Relaxed structures: CdHgV2O6

The Cd and Hg atoms of CdHgV2O6 were arranged in different patterns on the sites that they share. All patterns used one cell of 20 atoms with 4 of these sites, and the atoms and the lattice relaxed.

CdHgV2O6 (P1), P1 order with 100% unlike pairs, relaxed in PBEsol (VASP):
20
Lattice="-2.7249 4.7571 0.1153 -6.9586 -1.3322 0.6839 0.9405 -0.7237 8.166" pbc="T T T"
O -4.09 1.938 1.077
O -7.569 1.272 1.419
V -2.364 2.578 1.361
V -5.844 1.912 1.703
O -2.621 4.14 1.787
O -6.101 3.474 2.129
O -2.05 1.664 2.776
O -5.529 0.998 3.118
Cd -3.483 0.146 3.755
Cd -6.963 -0.52 4.097
Hg -4.002 3.445 4.966
Hg -7.481 2.779 5.308
O -3.5 1.247 5.741
O -6.979 0.581 6.083
O 0.535 -0.295 6.748
O -2.944 -0.961 7.09
V -3.226 0.618 7.301
V -6.706 -0.048 7.643
O -1.517 1.356 7.604
O -4.997 0.69 7.946

CdHgV2O6 (P1), relaxed in PBEsol (VASP):
20
Lattice="-2.676 4.7786 0.6582 -6.9223 -1.3583 1.4108 0.1834 -0.2898 9.8293" pbc="T T T"
O -3.921 1.574 1.534
V -2.106 2.077 1.75
O -7.382 0.895 2.239
O -2.268 3.585 2.408
V -5.567 1.398 2.456
O -1.66 1.018 2.922
O -5.729 2.906 3.114
O -5.121 0.339 3.628
Hg -5.563 4.016 5.023
Hg -9.024 3.337 5.728
Cd -2.48 -0.261 6.878
O -0.76 1.069 7.423
Cd -5.941 -0.94 7.583
O -4.221 0.389 8.128
O -4.554 2.966 8.978
V -4.157 1.458 9.475
O -2.286 1.548 9.57
O -8.015 2.287 9.684
V -7.618 0.778 10.18
O -5.747 0.869 10.276

CdHgV2O6 (P1), P1 order with 50% unlike pairs, relaxed in PBEsol (VASP):
20
Lattice="-2.7692 4.8336 0.2337 -7.0677 -1.3366 -0.0273 1.8044 -0.1026 9.7023" pbc="T T T"
O -7.694 0.913 0.788
O -4.146 1.531 0.836
V -5.956 1.427 1.347
V -2.415 2.037 1.367
O -6.242 2.926 1.963
O -2.694 3.492 2.08
O -5.848 0.314 2.599
O -2.119 0.902 2.562
Cd -0.212 0.165 3.397
Hg -6.458 3.929 3.955
Hg -2.909 4.481 6.187
Cd -3.748 -0.627 6.313
O -5.642 0.022 7.236
O -2.286 0.76 7.207
O -6.22 2.564 7.948
O -2.673 3.296 8.078
V -5.932 1.053 8.526
V -2.392 1.747 8.559
O -4.125 1.203 9.075
O -0.582 1.815 9.065
